Relaxed structures: BaPbZr2O6

One point defect at a time was put into BaPbZr2O6: O vacancy (3-fold site); O vacancy (6-fold site). The perfect cell has 30 atoms. Its lattice was held, and the atoms relaxed.

A neutral O vacancy (6-fold site) in BaPbZr2O6 (Amm2), 30-atom cell, relaxed in PBEsol (VASP):
{"group": "Amm2", "cell": {"a": 8.326, "b": 17.662, "c": 5.957}, "sites": [["Ba", "2b", 0.5, 0, 0.99], ["Ba", "4e", 0.5, 0.1663, 0.4878], ["O", "2a", 0, 0, 0.3936], ["O", "4d", 0, 0.1521, 0.9471], ["O", "4e", 0.5, 0.1788, 0.9738], ["O", "8f", 0.2261, 0.2457, 0.7114], ["O", "8f", 0.2732, 0.0833, 0.2313], ["O", "8f", 0.2739, 0.0826, 0.7245], ["Pb", "2a", 0, 0, 0.989], ["Pb", "4d", 0, 0.1765, 0.5434], ["Zr", "4c", 0.2369, 0, 0.49], ["Zr", "8f", 0.25, 0.1638, 0.9899]]}
